Crystal record: Tl4Cu3AgS4 (I-42m)

Tl4Cu3AgS4 was built from TlCuSe (P4/nmm) by replacing Se by S, then replacing 25% of the Cu by Ag in an ordered pattern.

Method
r2SCAN+rVV10: meta-GGA DFT (our DFT code), gave the structure
HSE06: hybrid DFT (our DFT code), at the r2SCAN+rVV10 geometry
rVV10: plane-wave DFT (our DFT code), relaxed for itself

Computing times, on virtual CPUs of a shared AMD EPYC server
Method | k-points | One run
r2SCAN+rVV10 (our DFT code) | 5×5×5 | 73 s on 1 CPU
rVV10 (our DFT code) | 5×5×5 | 39 s on 1 CPU
SCAN+rVV10 (VASP) | 5×5×5 | not given
HSE06 (our DFT code) | 3×3×3 | 51 s on 2 CPUs
One run is the wall time to compute the 12-atom cell from scratch, at fixed geometry with those k-points, plus any analysis of its bands, orbitals and charges, which differs between methods.

A machine-learned potential finds that this structure, once disturbed, distorts and gains at least 20 meV per atom. Spin-orbit coupling is left out of the properties listed below, though the crystal holds Tl. The formation energy's elemental references include the S8 molecule.

Structure
data_Tl4Cu3AgS4
_symmetry_space_group_name_H-M 'I-42m'
_symmetry_Int_Tables_number 121
_cell_length_a 5.591
_cell_length_b 5.591
_cell_length_c 16.23
_cell_angle_alpha 90
_cell_angle_beta 90
_cell_angle_gamma 90
loop_
_atom_site_label
_atom_site_fract_x
_atom_site_fract_y
_atom_site_fract_z
Ag1 0 0 0
Cu1 0 0 0.5
Cu2 0 0.5 0
S1 0.2674 0.2674 0.0902
Tl1 0.2574 0.2574 0.328

Stability
At 0 K, r2SCAN+rVV10 finds no imaginary vibration at the zone centre, though rVV10 finds it unstable, with imaginary vibration at the zone centre (down to 47i cm⁻¹).

Properties
Method | Band gap (eV) | Formation energy (eV/atom) | Volume per atom (Å³) | Harmonic-mean electron mass (m_e)
r2SCAN+rVV10 | 0.45 | −0.337 | 21.14 | 0.305
HSE06 | 0.85 | n/a | n/a | n/a
rVV10 | 0.30 | −0.269 | 22.24 | n/a

In r2SCAN+rVV10 the gap is indirect; the valence edge is mainly S p and Cu d; the conduction edge is mainly Tl p.